Relaxed structures: NiAgCu2

In NiAgCu2, every Ni atom was replaced by Co or Pt. Each began in the structure of NiAgCu2, and the atoms and the lattice relaxed within its symmetry.

NiAgCu2 (R3m), relaxed in PBEsol (VASP):
{"group": "R3m", "cell": {"a": 2.627, "c": 25.163}, "sites": [["Ag", "3a", 0, 0, 0.7509], ["Cu", "3a", 0, 0, 0.249], ["Cu", "3a", 0, 0, 0.9948], ["Ni", "3a", 0, 0, 0.5053]]}

PtAgCu2 (R3m), held on the lattice of NiAgCu2, relaxed in PBEsol (VASP):
{"group": "R3m", "cell": {"a": 2.627, "c": 25.163}, "sites": [["Ag", "3a", 0, 0, 0.2546], ["Cu", "3a", 0, 0, 0.0049], ["Cu", "3a", 0, 0, 0.7457], ["Pt", "3a", 0, 0, 0.4948]]}
